Relaxed structures: Ag2O3

In Ag2O3, every Ag atom was replaced by Li or Cu. Each began in the structure of Ag2O3, and the atoms and the lattice relaxed within its symmetry.

Ag2O3 (Pn-3m), unstable to distortion according to a learned potential, relaxed in r2SCAN (VASP):
{"group": "Pn-3m", "origin": 2, "cell": {"a": 5.022}, "sites": [["Ag", "4c", 0, 0, 0.5], ["O", "6d", 0.25, 0.25, 0.75]]}

Ag2O3 (Pn-3m), unstable to distortion according to a learned potential, relaxed in r2SCAN+D3(BJ) (VASP):
{"group": "Pn-3m", "origin": 2, "cell": {"a": 5.005}, "sites": [["Ag", "4c", 0, 0, 0.5], ["O", "6d", 0.25, 0.25, 0.75]]}

Li2O3 (Pn-3m), unstable to distortion according to a learned potential, relaxed in r2SCAN (VASP):
{"group": "Pn-3m", "origin": 2, "cell": {"a": 4.421}, "sites": [["Li", "4c", 0, 0, 0.5], ["O", "6d", 0.25, 0.25, 0.75]]}

Li2O3 (Pn-3m), unstable to distortion according to a learned potential, relaxed in LDA (VASP):
{"group": "Pn-3m", "origin": 2, "cell": {"a": 4.338}, "sites": [["Li", "4c", 0, 0, 0.5], ["O", "6d", 0.25, 0.25, 0.75]]}

Li2O3 (Pn-3m), unstable to distortion according to a learned potential, relaxed in r2SCAN+D3(BJ) (VASP):
{"group": "Pn-3m", "origin": 2, "cell": {"a": 4.401}, "sites": [["Li", "4c", 0, 0, 0.5], ["O", "6d", 0.25, 0.25, 0.75]]}

Cu2O3 (Pn-3m), unstable to distortion according to a learned potential, relaxed in r2SCAN (VASP):
{"group": "Pn-3m", "origin": 2, "cell": {"a": 4.645}, "sites": [["Cu", "4c", 0, 0, 0.5], ["O", "6d", 0.25, 0.25, 0.75]]}

Cu2O3 (Pn-3m), unstable to distortion according to a learned potential, relaxed in r2SCAN+D3(BJ) (VASP):
{"group": "Pn-3m", "origin": 2, "cell": {"a": 4.63}, "sites": [["Cu", "4c", 0, 0, 0.5], ["O", "6d", 0.25, 0.25, 0.75]]}

Li2O3 (Pn-3m), held on the lattice of Ag2O3, relaxed in r2SCAN (VASP):
{"group": "Pn-3m", "origin": 2, "cell": {"a": 5.022}, "sites": [["Li", "4c", 0, 0, 0.5], ["O", "6d", 0.25, 0.25, 0.75]]}

Li2O3 (Pn-3m), held on the lattice of Ag2O3, relaxed in LDA (VASP):
{"group": "Pn-3m", "origin": 2, "cell": {"a": 4.937}, "sites": [["Li", "4c", 0, 0, 0.5], ["O", "6d", 0.25, 0.25, 0.75]]}

Li2O3 (Pn-3m), held on the lattice of Ag2O3, relaxed in r2SCAN+D3(BJ) (VASP):
{"group": "Pn-3m", "origin": 2, "cell": {"a": 5.005}, "sites": [["Li", "4c", 0, 0, 0.5], ["O", "6d", 0.25, 0.25, 0.75]]}
